Relaxed structures: AlB3N2As2

In AlB3N2As2, every Al atom was replaced by Ga or In. Each began in the structure of AlB3N2As2, and the atoms and the lattice relaxed within its symmetry.

AlB3N2As2 (Pmm2), unstable to distortion according to a learned potential, relaxed in LDA (CP2K):
{"group": "Pmm2", "cell": {"a": 3.116, "b": 6.143, "c": 5.431}, "sites": [["Al", "1a", 0, 0, 0.1442], ["As", "1a", 0, 0, 0.7323], ["As", "1b", 0, 0.5, 0.2346], ["B", "1b", 0, 0.5, 0.6282], ["B", "1c", 0.5, 0, 0.5399], ["B", "1d", 0.5, 0.5, 0.0175], ["N", "1c", 0.5, 0, 0.2865], ["N", "1d", 0.5, 0.5, 0.75]]}

GaB3N2As2 (Pmm2), unstable to distortion according to a learned potential, relaxed in rev-vdW-DF2 (VASP):
{"group": "Pmm2", "cell": {"a": 3.168, "b": 6.368, "c": 5.514}, "sites": [["As", "1a", 0, 0, 0.7276], ["As", "1b", 0, 0.5, 0.2387], ["B", "1b", 0, 0.5, 0.6297], ["B", "1c", 0.5, 0, 0.5397], ["B", "1d", 0.5, 0.5, 0.0209], ["Ga", "1a", 0, 0, 0.1316], ["N", "1c", 0.5, 0, 0.2901], ["N", "1d", 0.5, 0.5, 0.7551]]}

GaB3N2As2 (Pmm2), unstable to distortion according to a learned potential, relaxed in LDA (CP2K):
{"group": "Pmm2", "cell": {"a": 3.127, "b": 6.199, "c": 5.454}, "sites": [["As", "1a", 0, 0, 0.7255], ["As", "1b", 0, 0.5, 0.2389], ["B", "1b", 0, 0.5, 0.6318], ["B", "1c", 0.5, 0, 0.5398], ["B", "1d", 0.5, 0.5, 0.0225], ["Ga", "1a", 0, 0, 0.13], ["N", "1c", 0.5, 0, 0.2895], ["N", "1d", 0.5, 0.5, 0.7553]]}

InB3N2As2 (Pmm2), unstable to distortion according to a learned potential, relaxed in rev-vdW-DF2 (VASP):
{"group": "Pmm2", "cell": {"a": 3.29, "b": 6.074, "c": 5.814}, "sites": [["As", "1a", 0, 0, 0.7059], ["As", "1b", 0, 0.5, 0.2337], ["B", "1b", 0, 0.5, 0.6465], ["B", "1c", 0.5, 0, 0.5363], ["B", "1d", 0.5, 0.5, 0.0213], ["In", "1a", 0, 0, 0.1146], ["N", "1c", 0.5, 0, 0.3053], ["N", "1d", 0.5, 0.5, 0.7697]]}

InB3N2As2 (Pmm2), unstable to distortion according to a learned potential, relaxed in LDA (CP2K):
{"group": "Pmm2", "cell": {"a": 3.238, "b": 5.953, "c": 5.756}, "sites": [["As", "1a", 0, 0, 0.7049], ["As", "1b", 0, 0.5, 0.233], ["B", "1b", 0, 0.5, 0.6481], ["B", "1c", 0.5, 0, 0.5376], ["B", "1d", 0.5, 0.5, 0.0221], ["In", "1a", 0, 0, 0.1132], ["N", "1c", 0.5, 0, 0.3058], ["N", "1d", 0.5, 0.5, 0.7687]]}
